Tetragonal Pb4SnS5 from first principles

The starting structure is that of PbS (Fm-3m), with 1/5 of the Pb replaced by Sn in one ordered arrangement.

Method
We optimised the atoms and lattice with plane-wave HSE06 in our DFT code, keeping the symmetry. We then ran the hybrid HISS+SOC (our DFT code) on the result. For comparison we relaxed it with r2SCAN (our DFT code).

Computing times, on virtual CPUs of a shared AMD EPYC server
Method | k-points | One run
HSE06 (our DFT code) | 5×5×5 | 47 s on 4 CPUs
HSE06 (VASP) | 3×3×3 | not given
r2SCAN (our DFT code) | 5×5×5 | 45 s on 1 CPU
r2SCAN+rVV10 (our DFT code) | 5×5×5 | 28 s on 1 CPU
HISS+SOC (our DFT code) | 3×3×3 | 1.9 min on 4 CPUs
One run is the wall time to compute the 10-atom cell from scratch, at fixed geometry with those k-points, plus any analysis of its bands, orbitals and charges, which differs between methods. Semilocal runs correct the energies, forces and stresses of HSE06 (VASP) for a coarse k-mesh, and a single run's time leaves them out.

The formation energy's elemental references include the S8 molecule. HISS is a doubly range-separated hybrid on PBE, with exact exchange only at middle range.

Properties
Property | Method and value
Band gap (eV) | HSE06 gives 0.53, r2SCAN gives 0.36, HISS+SOC gives 0.25
Formation energy (eV/atom) | HSE06 gives −0.524, r2SCAN gives −0.633
Volume per atom (Å³) | HSE06 gives 26.19, r2SCAN gives 26.25
Harmonic-mean electron mass (m_e) | r2SCAN gives 0.148
Harmonic-mean hole mass (m_e) | r2SCAN gives 0.12

In HSE06 the gap is direct. HLE16 in the program VASP disagrees on the band gap, giving 1.29 eV. PBEsol in our DFT code disagrees on the band gap, giving 0.00 eV.

Experiment
A sample of this composition has been made, with a cell that fits Pnma (Hiramatsu et al., 2024).

Stability
The polar vibrations of monochalcogenides of Ge, Sn or Pb are sensitive to the pseudopotential, the basis and, with a narrow gap or none, the k-mesh. Under one functional, two programs can differ on them by tens of cm⁻¹, and even on whether the cell is stable, so a difference between methods needn't come from the functional. At 0 K, PBEsol in our DFT code finds it unstable, with imaginary vibration at the zone centre (down to 58i cm⁻¹).

Structure
data_Pb4SnS5
_symmetry_space_group_name_H-M 'I4/m'
_symmetry_Int_Tables_number 87
_cell_length_a 9.393
_cell_length_b 9.393
_cell_length_c 5.937
_cell_angle_alpha 90
_cell_angle_beta 90
_cell_angle_gamma 90
loop_
_atom_site_label
_atom_site_fract_x
_atom_site_fract_y
_atom_site_fract_z
S1 0.0994 0.2949 0
S2 0 0 0.5
Sn1 0 0 0
Pb1 0.4001 0.2006 0